Relaxed structures: Sc2Ge2Te5

Biaxial strain was applied to Sc2Ge2Te5 in the (0001) plane. Positive strain is tensile. Indices refer to the conventional cell of the ordered crystal (P-3m1). The atoms and the rest of the lattice relaxed, so that the only stress is the imposed one.

Sc2Ge2Te5 (P-3m1), -1% biaxial strain in the (0001) plane, relaxed in rVV10:
{"group": "P-3m1", "cell": {"a": 4.192, "c": 17.376}, "sites": [["Ge", "2d", "1/3", "2/3", 0.8976], ["Sc", "2c", 0, 0, 0.3185], ["Te", "1a", 0, 0, 0], ["Te", "2d", "1/3", "2/3", 0.2075], ["Te", "2d", "1/3", "2/3", 0.5937]]}

Sc2Ge2Te5 (P-3m1), -2% biaxial strain in the (0001) plane, relaxed in rVV10:
{"group": "P-3m1", "cell": {"a": 4.15, "c": 17.504}, "sites": [["Ge", "2d", "1/3", "2/3", 0.8974], ["Sc", "2c", 0, 0, 0.3185], ["Te", "1a", 0, 0, 0], ["Te", "2d", "1/3", "2/3", 0.2075], ["Te", "2d", "1/3", "2/3", 0.593]]}

Sc2Ge2Te5 (P-3m1), -3% biaxial strain in the (0001) plane, relaxed in rVV10:
{"group": "P-3m1", "cell": {"a": 4.108, "c": 17.631}, "sites": [["Ge", "2d", "1/3", "2/3", 0.8973], ["Sc", "2c", 0, 0, 0.3184], ["Te", "1a", 0, 0, 0], ["Te", "2d", "1/3", "2/3", 0.2076], ["Te", "2d", "1/3", "2/3", 0.5924]]}

Sc2Ge2Te5 (P-3m1), -3% biaxial strain in the (0001) plane, other dimensions held, relaxed in rVV10:
{"group": "P-3m1", "cell": {"a": 4.108, "c": 17.247}, "sites": [["Ge", "2d", "1/3", "2/3", 0.8967], ["Sc", "2c", 0, 0, 0.3204], ["Te", "1a", 0, 0, 0], ["Te", "2d", "1/3", "2/3", 0.2089], ["Te", "2d", "1/3", "2/3", 0.5892]]}
